Crystal record: BaY2Zr (P-6m2)

The starting structure is that of LaY (P6_3/mmc), with La replaced by equal parts of Ba and Zr in one ordered arrangement.

The geometry is from PBEsol (VASP, 450 eV cutoff) under symmetry constraints. Single-point runs followed with r2SCAN (VASP). Values from the machine-learned potential PET-MAD-S 1.6 follow a separate relaxation.

Computing times, on virtual CPUs of a shared server
Method | k-points | One run
PBEsol (VASP) | 11×11×3 | 1.9 min on 1 CPU
r2SCAN (VASP) | 11×11×3 | 9.6 min on 1 CPU
PET-MAD-S 1.6 | n/a | under 1 s on 1 CPU
One run is the wall time to compute the 4-atom cell from scratch, at fixed geometry with those k-points, plus any analysis of its bands, orbitals and charges, which differs between methods.

The density of states is a broadened average over interpolated bands, and can be 20% or more from the value at the Fermi level itself. The Fermi velocity is from interpolated bands, which at times puts it 10 to 20% too low. The k-mesh alone can make changes of about 3% in the density of states, so its trend here is hardly resolved.

The crystal is hexagonal (P-6m2). Its primitive cell in POSCAR format:
BaY2Zr
1.0
3.0574 0 -1.7652
-3.0574 0 -1.7652
0 11.8033 0
Y Zr Ba
2 1 1
Direct
0 0 0.2844
0 0 0.7156
0.3333 0.6667 0.5
0.6667 0.3333 0

Property | PBEsol | PET-MAD-S 1.6 | r2SCAN
Formation energy (eV/atom) | 0.218 | 0.225 | n/a
Volume per atom (Å³) | 31.85 | 34.02 | n/a
Bulk modulus (GPa) | n/a | 30 | n/a
Density of states at E_F (states/eV per atom) | 1.35 | n/a | 1.12
Highest phonon at Γ (cm⁻¹) | 168 | 163 | n/a
Mean Fermi velocity (10⁵ m/s) | 2.4 | n/a | 2.7

It has no band gap in PBEsol, and the states at the Fermi level are mainly Y d and Zr d. With 15×15×4 k-points in place of 11×11×3, PBEsol gives a mean Fermi velocity of 2.6 × 10⁵ m/s.

At 0 K, PBEsol finds no imaginary vibration at the zone centre. In PBEsol it is unstable against its elements.